Computed properties of BaCuBSe3 (C2/m)

The starting structure is a calculated one from the Alexandria database (agm005029422).

PBEsol: plane-wave DFT, gave the structure
HSE06: hybrid DFT, at the PBEsol geometry
HSE12s+SOC: hybrid DFT, at the PBEsol geometry
SevenNet-l3i5: machine-learned potential, relaxed for itself

Computing times, on virtual CPUs of a shared AMD EPYC server
Method | k-points | One run
PBEsol | 4×4×4 | 51 s on 1 CPU
r2SCAN | 4×4×4 | 45 s on 1 CPU
HSE06 | 3×3×3 | 48 s on 2 CPUs
HSE12s+SOC | 3×3×3 | 2.9 min on 6 CPUs
SevenNet-l3i5 | n/a | under 1 s on 1 CPU
One run is the wall time to compute the 12-atom cell from scratch, at fixed geometry with those k-points, plus any analysis of its bands, orbitals and charges, which differs between methods. Semilocal runs correct the energies, forces and stresses of HSE06 and HSE12s+SOC for a coarse k-mesh, and a single run's time leaves them out.

HSE12s is a refit of the screened hybrid HSE06, with more exact exchange of half the range. The HSE06 k-mesh is coarse, which can put its gap about 0.05 eV off.

The crystal is monoclinic (C2/m). Its primitive cell in extended XYZ format, in Å:
12
Lattice="5.8054 -3.4212 -0.2298 5.8054 3.4212 -0.2298 -3.4315 0 7.2089" pbc="T T T"
B 4.351 0 1.616
B 3.828 0 5.134
Cu 5.805 -2.119 -0.23
Cu 5.805 2.119 -0.23
Se 2.489 0 1.083
Se 5.69 0 5.666
Se 5.335 -1.68 1.961
Se 2.844 1.68 4.788
Se 2.844 -1.68 4.788
Se 5.335 1.68 1.961
Ba -0.068 0 5.157
Ba 8.247 0 1.592

B has 3 Se at 1.94 to 1.98 Å.

At 0 K, PBEsol finds it unstable, with imaginary vibration at the zone centre (down to 39i cm⁻¹).

Property | Method and value
Band gap (eV) | PBEsol gives 0.60, HSE06 gives 1.48, HSE12s+SOC gives 1.52
Formation energy (eV/atom) | PBEsol gives −0.711, SevenNet-l3i5 gives −0.770
Volume per atom (Å³) | PBEsol gives 23.41, SevenNet-l3i5 gives 25.34
Harmonic-mean electron mass (m_e) | PBEsol gives 0.345, HSE06 gives 0.433, HSE12s+SOC gives 0.455
Harmonic-mean hole mass (m_e) | HSE06 gives 0.57, HSE12s+SOC gives 0.56
Highest TO phonon at Γ (cm⁻¹) | PBEsol gives 729, SevenNet-l3i5 gives 701

In PBEsol the gap is nearly direct; the valence edge is mainly Se p and Cu d.